Relaxed structures: In3GaPSb3

In In3GaPSb3, one Ga atom in 4 was replaced by Ge, Sn or Hg. All runs used one cell of 32 atoms, in which the atoms and the lattice relaxed.

Ge substituting for Ga in In3GaPSb3 (Pmm2), 1 in 4, relaxed in PBEsol:
{"group": "Fmm2", "cell": {"a": 8.897, "b": 17.714, "c": 25.055}, "sites": [["Ga", "4a", 0, 0, 0.7448], ["Ga", "8c", 0, 0.2499, 0.2473], ["Ge", "4a", 0, 0, 0.2487], ["In", "4a", 0, 0, 0.0092], ["In", "4a", 0, 0, 0.5093], ["In", "8c", 0, 0.25, 0.0101], ["In", "16e", 0.2489, 0.1245, 0.619], ["In", "16e", 0.25, 0.1255, 0.8747], ["P", "8b", 0.25, 0.25, 0.0647], ["P", "8d", 0.2498, 0, 0.064], ["Sb", "8b", 0.25, 0.25, 0.3061], ["Sb", "8c", 0, 0.1252, 0.4417], ["Sb", "8c", 0, 0.1253, 0.187], ["Sb", "8c", 0, 0.1254, 0.9418], ["Sb", "8c", 0, 0.1259, 0.6871], ["Sb", "8d", 0.2428, 0, 0.8065]]}

Sn substituting for Ga in In3GaPSb3 (Pmm2), 1 in 4, relaxed in PBEsol:
{"group": "Fmm2", "cell": {"a": 8.944, "b": 17.776, "c": 25.15}, "sites": [["Ga", "4a", 0, 0, 0.7446], ["Ga", "8c", 0, 0.2479, 0.7477], ["In", "4a", 0, 0, 0.0098], ["In", "4a", 0, 0, 0.5097], ["In", "8c", 0, 0.2499, 0.01], ["In", "16e", 0.2468, 0.1251, 0.6179], ["In", "16e", 0.2494, 0.1272, 0.8759], ["P", "8b", 0.25, 0.25, 0.0637], ["P", "8d", 0.25, 0, 0.0639], ["Sb", "8b", 0.25, 0.25, 0.306], ["Sb", "8c", 0, 0.125, 0.6868], ["Sb", "8c", 0, 0.1251, 0.4421], ["Sb", "8c", 0, 0.1255, 0.9425], ["Sb", "8c", 0, 0.132, 0.1838], ["Sb", "8d", 0.2342, 0, 0.8098], ["Sn", "4a", 0, 0, 0.2478]]}

Hg substituting for Ga in In3GaPSb3 (Pmm2), 1 in 4, relaxed in PBEsol:
{"group": "Fmm2", "cell": {"a": 8.808, "b": 17.753, "c": 25.276}, "sites": [["Ga", "4a", 0, 0, 0.2533], ["Ga", "8c", 0, 0.2479, 0.2541], ["Hg", "4a", 0, 0, 0.7546], ["In", "4a", 0, 0, 0.4905], ["In", "4a", 0, 0, 0.99], ["In", "8c", 0, 0.2494, 0.4906], ["In", "16e", 0.2475, 0.1255, 0.1254], ["In", "16e", 0.2491, 0.1261, 0.8813], ["P", "8b", 0.25, 0.25, 0.4363], ["P", "8d", 0.2499, 0, 0.4349], ["Sb", "8b", 0.25, 0.25, 0.194], ["Sb", "8c", 0, 0.1234, 0.3124], ["Sb", "8c", 0, 0.1249, 0.5585], ["Sb", "8c", 0, 0.1257, 0.0569], ["Sb", "8c", 0, 0.1297, 0.8135], ["Sb", "8d", 0.2434, 0, 0.1913]]}
